CrIr5As (P4/mmm)

CrIr5As was built from CrPt5As (P4/mmm) by replacing Pt by Ir.

Method
We optimised the atoms and lattice with plane-wave PBEsol in VASP, keeping the symmetry. For comparison we relaxed it with the machine-learned potential PET-OMat-S.

Computing times, on virtual CPUs of a shared Intel Xeon server
Method | k-points | One run
PBEsol (VASP) | 9×9×5 | not given
r2SCAN (GPAW) | 9×9×5 | 3.1 min on 8 CPUs
PET-OMat-S | n/a | under 1 s on 1 CPU
PBEsol+DMFT (w2dynamics) | 10×10×6 | not given
One run is the wall time to compute the 7-atom cell from scratch, at fixed geometry with those k-points, plus any analysis of its bands, orbitals and charges, which differs between methods. DMFT's k-points and times are for primitive cells, which can have fewer atoms, and one run covers its bands and all the iterations of its loop.

In a related crystal, the magnetocrystalline anisotropy (positive for an easy axis) still moved with levels on about a quarter more k-points along each axis than its usual fine mesh. The anisotropy is the energy with the spins across an axis, as a mean over such directions, less that with them along it. Here that axis is the crystal's main axis of symmetry. It is the spin-orbit part alone, with no dipolar or shape energy, for a perfectly ordered crystal at 0 K, from the magnetic force theorem on a finer k-mesh than the one listed (in the first method, 17×17×10). In tests on 17 metals, PBEsol gave the measured sign for 16, but came within a factor of two for only 10. Bulk CrIr5As was computed with parallel spins. At its relaxed geometry under PBEsol, the lower of two antiparallel starts ends within 15 meV per magnetic atom, so the true order is left open.

Structure
The crystal is tetragonal (P4/mmm). Its primitive cell in JSON:
{"lattice_angstrom": [[3.8624, 0.0, 0.0], [0.0, 3.8624, 0.0], [0.0, 0.0, 6.8194]], "species": ["Cr", "As", "Ir", "Ir", "Ir", "Ir", "Ir"], "fractional": [[0.0, 0.0, 0.0], [0.5, 0.5, 0.5], [0.5, 0.5, 0.0], [0.0, 0.5, 0.2651], [0.0, 0.5, 0.7349], [0.5, 0.0, 0.2651], [0.5, 0.0, 0.7349]]}

Properties
Property | Method and value
Formation energy (eV/atom) | PBEsol gives −0.044, PET-OMat-S gives −0.063
Spin moment per atom (μB) | PBEsol gives 0.11
Volume per atom (Å³) | PBEsol gives 14.53, PET-OMat-S gives 15.03
Magnetocrystalline anisotropy (positive for an easy axis), in meV/atom | PBEsol gives −0.289

It has no band gap in PBEsol, and the states at the Fermi level are mainly Ir d and Cr d. Dynamical mean-field theory (PBEsol+DMFT in w2dynamics; U = 4.5 eV and J = 0.7 eV on Cr d; a static U of 2 eV on As p) describes the paramagnet at 600 K. Such results depend on U and J, and some true Mott insulators stay metals. The paramagnet is a Fermi liquid. It has a mass enhancement of 1.3 and no large unscreened d moment.

Stability
At 0 K, PET-OMat-S finds it unstable, with imaginary vibration in a supercell of 56 atoms (down to 42i cm⁻¹).